Relaxed structures: Ti3Rh

In Ti3Rh, every Rh atom was replaced by Pd, Ir or Au. Each began in the structure of Ti3Rh, and the atoms and the lattice relaxed within its symmetry.

Ti3Rh (Cmcm), relaxed in optPBE-vdW (VASP):
{"group": "Cmcm", "cell": {"a": 6.402, "b": 8.902, "c": 4.437}, "sites": [["Rh", "4c", 0, 0.37, 0.25], ["Ti", "4c", 0, 0.1037, 0.75], ["Ti", "8g", 0.2423, 0.3739, 0.75]]}

Ti3Rh (Cmcm), relaxed in vdW-DF (SIESTA):
{"group": "Cmcm", "cell": {"a": 6.479, "b": 9.016, "c": 4.481}, "sites": [["Rh", "4c", 0, 0.3689, 0.25], ["Ti", "4c", 0, 0.1029, 0.75], ["Ti", "8g", 0.2419, 0.3743, 0.75]]}

Ti3Pd (Cmcm), relaxed in r2SCAN (our DFT code):
{"group": "Cmcm", "cell": {"a": 6.356, "b": 9.357, "c": 4.398}, "sites": [["Pd", "4c", 0, 0.3351, 0.25], ["Ti", "4c", 0, 0.1016, 0.75], ["Ti", "8g", 0.2251, 0.3861, 0.75]]}

Ti3Pd (Cmcm), relaxed in PBEsol (our DFT code):
{"group": "Cmcm", "cell": {"a": 6.201, "b": 9.169, "c": 4.454}, "sites": [["Pd", "4c", 0, 0.3406, 0.25], ["Ti", "4c", 0, 0.1037, 0.75], ["Ti", "8g", 0.2297, 0.3843, 0.75]]}

Ti3Pd (Cmcm), relaxed in optPBE-vdW (VASP):
{"group": "Cmcm", "cell": {"a": 6.319, "b": 9.324, "c": 4.488}, "sites": [["Pd", "4c", 0, 0.3388, 0.25], ["Ti", "4c", 0, 0.1023, 0.75], ["Ti", "8g", 0.2291, 0.3848, 0.75]]}

Ti3Pd (Cmcm), relaxed in r2SCAN+SOC (our DFT code):
{"group": "Cmcm", "cell": {"a": 6.357, "b": 9.359, "c": 4.396}, "sites": [["Pd", "4c", 0, 0.3351, 0.25], ["Ti", "4c", 0, 0.1014, 0.75], ["Ti", "8g", 0.225, 0.386, 0.75]]}

Ti3Pd (Cmcm), relaxed in HSE06 (our DFT code):
{"group": "Cmcm", "cell": {"a": 6.519, "b": 9.387, "c": 4.288}, "sites": [["Pd", "4c", 0, 0.3295, 0.25], ["Ti", "4c", 0, 0.0988, 0.75], ["Ti", "8g", 0.2204, 0.3868, 0.75]]}

Ti3Ir (Cmcm), relaxed in PBEsol (our DFT code):
{"group": "Cmcm", "cell": {"a": 6.295, "b": 8.791, "c": 4.386}, "sites": [["Ir", "4c", 0, 0.3717, 0.25], ["Ti", "4c", 0, 0.1071, 0.75], ["Ti", "8g", 0.2445, 0.3729, 0.75]]}

Ti3Ir (Cmcm), relaxed in LDA (VASP):
{"group": "Cmcm", "cell": {"a": 6.235, "b": 8.694, "c": 4.36}, "sites": [["Ir", "4c", 0, 0.3718, 0.25], ["Ti", "4c", 0, 0.1081, 0.75], ["Ti", "8g", 0.2458, 0.3728, 0.75]]}

Ti3Ir (Cmcm), relaxed in optPBE-vdW (VASP):
{"group": "Cmcm", "cell": {"a": 6.373, "b": 8.92, "c": 4.443}, "sites": [["Ir", "4c", 0, 0.3698, 0.25], ["Ti", "4c", 0, 0.1056, 0.75], ["Ti", "8g", 0.2443, 0.3732, 0.75]]}

Ti3Ir (Cmcm), relaxed in r2SCAN+SOC (our DFT code):
{"group": "Cmcm", "cell": {"a": 6.356, "b": 8.892, "c": 4.405}, "sites": [["Ir", "4c", 0, 0.3711, 0.25], ["Ti", "4c", 0, 0.1047, 0.75], ["Ti", "8g", 0.2436, 0.3734, 0.75]]}

Ti3Ir (Cmcm), relaxed in HSE06 (our DFT code):
{"group": "Cmcm", "cell": {"a": 6.389, "b": 8.891, "c": 4.369}, "sites": [["Ir", "4c", 0, 0.372, 0.25], ["Ti", "4c", 0, 0.1011, 0.75], ["Ti", "8g", 0.2431, 0.3737, 0.75]]}

Ti3Ir (Cmcm), relaxed in vdW-DF (SIESTA):
{"group": "Cmcm", "cell": {"a": 6.432, "b": 9.007, "c": 4.482}, "sites": [["Ir", "4c", 0, 0.3692, 0.25], ["Ti", "4c", 0, 0.105, 0.75], ["Ti", "8g", 0.2437, 0.3733, 0.75]]}

Ti3Au (Cmcm), relaxed in r2SCAN (our DFT code):
{"group": "Cmcm", "cell": {"a": 6.209, "b": 9.482, "c": 4.577}, "sites": [["Au", "4c", 0, 0.3344, 0.25], ["Ti", "4c", 0, 0.1047, 0.75], ["Ti", "8g", 0.2298, 0.3891, 0.75]]}

Ti3Au (Cmcm), relaxed in PBEsol (our DFT code):
{"group": "Cmcm", "cell": {"a": 6.095, "b": 9.378, "c": 4.585}, "sites": [["Au", "4c", 0, 0.3361, 0.25], ["Ti", "4c", 0, 0.1076, 0.75], ["Ti", "8g", 0.2309, 0.3896, 0.75]]}

Ti3Au (Cmcm), relaxed in optPBE-vdW (VASP):
{"group": "Cmcm", "cell": {"a": 6.212, "b": 9.52, "c": 4.628}, "sites": [["Au", "4c", 0, 0.3355, 0.25], ["Ti", "4c", 0, 0.1058, 0.75], ["Ti", "8g", 0.2315, 0.3897, 0.75]]}

Ti3Au (Cmcm), relaxed in r2SCAN+SOC (our DFT code):
{"group": "Cmcm", "cell": {"a": 6.2, "b": 9.461, "c": 4.573}, "sites": [["Au", "4c", 0, 0.3343, 0.25], ["Ti", "4c", 0, 0.1049, 0.75], ["Ti", "8g", 0.2295, 0.389, 0.75]]}

Ti3Au (Cmcm), relaxed in HSE06 (our DFT code):
{"group": "Cmcm", "cell": {"a": 6.299, "b": 9.49, "c": 4.51}, "sites": [["Au", "4c", 0, 0.3329, 0.25], ["Ti", "4c", 0, 0.1012, 0.75], ["Ti", "8g", 0.2292, 0.3885, 0.75]]}

Ti3Au (Cmcm), held on the lattice of Ti3Rh, relaxed in r2SCAN (our DFT code):
{"group": "Cmcm", "cell": {"a": 6.389, "b": 8.899, "c": 4.394}, "sites": [["Au", "4c", 0, 0.3337, 0.25], ["Ti", "4c", 0, 0.1061, 0.75], ["Ti", "8g", 0.2262, 0.3894, 0.75]]}

Ti3Au (Cmcm), held on the lattice of Ti3Rh, relaxed in PBEsol (our DFT code):
{"group": "Cmcm", "cell": {"a": 6.316, "b": 8.776, "c": 4.382}, "sites": [["Au", "4c", 0, 0.3373, 0.25], ["Ti", "4c", 0, 0.1088, 0.75], ["Ti", "8g", 0.2288, 0.3888, 0.75]]}

Ti3Au (Cmcm), held on the lattice of Ti3Rh, relaxed in optPBE-vdW (VASP):
{"group": "Cmcm", "cell": {"a": 6.401, "b": 8.901, "c": 4.437}, "sites": [["Au", "4c", 0, 0.3362, 0.25], ["Ti", "4c", 0, 0.1076, 0.75], ["Ti", "8g", 0.2288, 0.3894, 0.75]]}

Ti3Au (Cmcm), held on the lattice of Ti3Rh, relaxed in r2SCAN+SOC (our DFT code):
{"group": "Cmcm", "cell": {"a": 6.388, "b": 8.899, "c": 4.395}, "sites": [["Au", "4c", 0, 0.3335, 0.25], ["Ti", "4c", 0, 0.1064, 0.75], ["Ti", "8g", 0.226, 0.3894, 0.75]]}

Ti3Au (Cmcm), held on the lattice of Ti3Rh, relaxed in HSE06 (our DFT code):
{"group": "Cmcm", "cell": {"a": 6.416, "b": 8.91, "c": 4.358}, "sites": [["Au", "4c", 0, 0.3317, 0.25], ["Ti", "4c", 0, 0.1028, 0.75], ["Ti", "8g", 0.225, 0.3892, 0.75]]}
